Computed properties of KCdFCl2 (P21/m)

The starting structure is a calculated one from the Alexandria database (agm005001325).

HSE06: hybrid DFT (VASP), gave the structure
r2SCAN: meta-GGA DFT (VASP), relaxed for itself
PBEsol: plane-wave DFT (GPAW), relaxed for itself

Computing times, on virtual CPUs of a shared Intel Xeon server
Method | k-points | One run
HSE06 (VASP) | 2×4×2 | not given
PBEsol (GPAW) | 4×7×3 | 5.3 min on 2 CPUs
r2SCAN (VASP) | 4×7×3 | not given
HSEsol (VASP) | 2×4×2 | not given
HSE06+BSE (VASP) | 4×7×3 | not given
One run is the wall time to compute the 10-atom cell from scratch, at fixed geometry with those k-points, plus any analysis of its bands, orbitals and charges, which differs between methods. Semilocal runs correct the energies, forces and stresses of HSE06 (VASP) for a coarse k-mesh, and a single run's time leaves them out. The time of a method with +BSE in its name includes its semilocal bands and screening, but not the run whose gap it borrows.

The HSE06 k-mesh is coarse, which can put its gap about 0.05 eV off.

The crystal is monoclinic (P21/m). Its primitive cell in fractional coordinates:
a, b, c = 7.382, 3.996, 9.747 Å; α, β, γ = 90°, 111.85°, 90°
F 0.0832 0.75 0.6527
F 0.9168 0.25 0.3473
Cl 0.5365 0.75 0.3303
Cl 0.4635 0.25 0.6697
Cl 0.7191 0.75 0.0328
Cl 0.2809 0.25 0.9672
K 0.1467 0.75 0.3991
K 0.8533 0.25 0.6009
Cd 0.3773 0.75 0.8172
Cd 0.6227 0.25 0.1828

K has 3 F at 2.55 to 2.68 Å; Cd has 5 Cl at 2.61 to 2.72 and 1 F at 2.17 Å.

Method | Band gap (eV) | Formation energy (eV/atom) | Volume per atom (Å³) | Harmonic-mean electron mass (m_e)
HSE06 | 5.34 | −1.894 | 26.69 | n/a
r2SCAN | 4.53 | −2.033 | 25.39 | 0.506
PBEsol | 3.87 | −1.812 | 24.96 | 0.481

In HSE06 the gap is indirect; the valence edge is mainly Cl p; the conduction edge is mainly Cd s and Cl s. TASK in the program GPAW has no result, as it didn't converge within the allowed steps. The machine-learned potential SevenNet-0+D3(BJ) has no result, as it relaxes the crystal to another structure. Excitons were added by the Bethe-Salpeter equation (HSE06+BSE, in VASP), on PBEsol bands moved rigidly to the gap of HSE06. In tests, such excitons' binding energies lay up to 35% above those of published calculations. The ions are held still. In a polar crystal their screening weakens the real binding, at times severalfold if it is well under 1 eV. The equation's k-mesh and limited bands can put its refractive index 5% off, or 10% near the absorption edge. HSE06's gap is often 1 to 3 eV too narrow in a wide-gap crystal, and about 1 eV in a thin film, which puts the excitons too low by as much, and an index up to 15% too high. In HSE06+BSE, the lowest direct exciton's binding energy is 1.20 eV, the lowest bright exciton's energy is 4.58 eV and the mean refractive index at 589 nm is 1.75. The binding energy counts from the smallest direct gap, and that exciton is dark or weak.